Crystal record: Mg3Y3RhAgAu (P-6)

Mg3Y3RhAgAu was built from Mg3Y3RhAgCu (P-6) by replacing Cu by Au.

How was it computed?
VASP relaxed the cell in r2SCAN, with PBE PAW potentials (Mg, Y_sv, Rh_pv, Ag, Au), a 500 eV cutoff, Gaussian smearing of 0.1 eV. That geometry also served for the hybrid HSE06 (VASP). A copy was also relaxed with PBEsol (Quantum ESPRESSO).

Computing times, on virtual CPUs of a shared Intel Xeon server
Method | k-points | One run
r2SCAN (VASP) | 5×5×8 | not given
r2SCAN (GPAW) | 5×5×8 | 11 min on 8 CPUs
PBEsol (Quantum ESPRESSO) | 5×5×8 | not given
LAK (VASP) | 5×5×8 | not given
HSE06 (VASP) | 6×6×8 | not given
MN12-SX (VASP) | 6×6×8 | not given
PBEsol+DMFT (w2dynamics) | 8×6×6 | not given
One run is the wall time to compute the 9-atom cell from scratch, at fixed geometry with those k-points, plus any analysis of its bands, orbitals and charges, which differs between methods. HSE06 (VASP) takes its exact exchange from every second k-point along each axis. MN12-SX (VASP) takes its exact exchange from every second k-point along each axis. DMFT's k-points and times are for primitive cells, which can have fewer atoms, and one run covers its bands and all the iterations of its loop.

HSE06 tends to make a metal's bands too wide and its moments too large, so a GGA is often nearer to measurement. The density of states is a broadened average over interpolated bands, and can be 20% or more from the value at the Fermi level itself.

Where are the atoms?
data_Mg3Y3RhAgAu
_symmetry_space_group_name_H-M 'P-6'
_symmetry_Int_Tables_number 174
_cell_length_a 7.583
_cell_length_b 7.583
_cell_length_c 4.032
_cell_angle_alpha 90
_cell_angle_beta 90
_cell_angle_gamma 120
loop_
_atom_site_label
_atom_site_fract_x
_atom_site_fract_y
_atom_site_fract_z
Mg1 0.085 0.6659 0.5
Au1 0.3333 0.6667 0
Y1 0.3077 0.0645 0
Rh1 0 0 0.5
Ag1 0.6667 0.3333 0.5

What is known of its stability?
At 0 K, the machine-learned potential PET-MAD-S 1.6 finds no imaginary vibration in a supercell of 18 atoms.

What does the calculation predict?
Property | Method and value
Formation energy (eV/atom) | r2SCAN gives −0.590, PBEsol gives −0.547
Volume per atom (Å³) | r2SCAN gives 22.31, PBEsol gives 21.71
Density of states at E_F (states/eV per atom) | r2SCAN gives 0.80, HSE06 gives 0.65, PBEsol gives 0.84

It has no band gap in r2SCAN. It has none in HSE06 or MN12-SX either. Dynamical mean-field theory (PBEsol+DMFT in w2dynamics; U = 4.5 eV and J = 0.67 eV on Rh d) describes the paramagnet at 600 K. Such results depend on U and J. The paramagnet is a Fermi liquid. It has a mass enhancement of 1.0 and no large unscreened d moment.